Relaxed structures: FeCoNi

Biaxial strain was applied to FeCoNi in the (100) plane. Positive strain is tensile. The atoms and the rest of the lattice relaxed, so that the only stress is the imposed one.

FeCoNi (I4mm), -2% biaxial strain in the (100) plane, spin-polarized, relaxed in PBE (VASP):
{"group": "Imm2", "cell": {"a": 2.44, "b": 2.538, "c": 10.611}, "sites": [["Co", "2a", 0, 0, 0.6644], ["Fe", "2a", 0, 0, 0.3335], ["Ni", "2a", 0, 0, 0.002]]}

FeCoNi (I4mm), -1% biaxial strain in the (100) plane, spin-polarized, relaxed in PBE (VASP):
{"group": "Imm2", "cell": {"a": 2.465, "b": 2.513, "c": 10.72}, "sites": [["Co", "2a", 0, 0, 0.6643], ["Fe", "2a", 0, 0, 0.3336], ["Ni", "2a", 0, 0, 0.0021]]}

FeCoNi (I4mm), +1% biaxial strain in the (100) plane, spin-polarized, relaxed in PBE (VASP):
{"group": "Imm2", "cell": {"a": 2.469, "b": 2.515, "c": 10.936}, "sites": [["Co", "2a", 0, 0, 0.3361], ["Fe", "2a", 0, 0, 0.6661], ["Ni", "2a", 0, 0, 0.9978]]}

FeCoNi (I4mm), +2% biaxial strain in the (100) plane, spin-polarized, relaxed in PBE (VASP):
{"group": "Imm2", "cell": {"a": 2.452, "b": 2.54, "c": 11.044}, "sites": [["Co", "2a", 0, 0, 0.3363], ["Fe", "2a", 0, 0, 0.666], ["Ni", "2a", 0, 0, 0.9978]]}

FeCoNi (I4mm), +2% biaxial strain in the (100) plane, other dimensions held, spin-polarized, relaxed in PBE (VASP):
{"group": "Imm2", "cell": {"a": 2.49, "b": 2.54, "c": 11.044}, "sites": [["Co", "2a", 0, 0, 0.3365], ["Fe", "2a", 0, 0, 0.666], ["Ni", "2a", 0, 0, 0.9976]]}
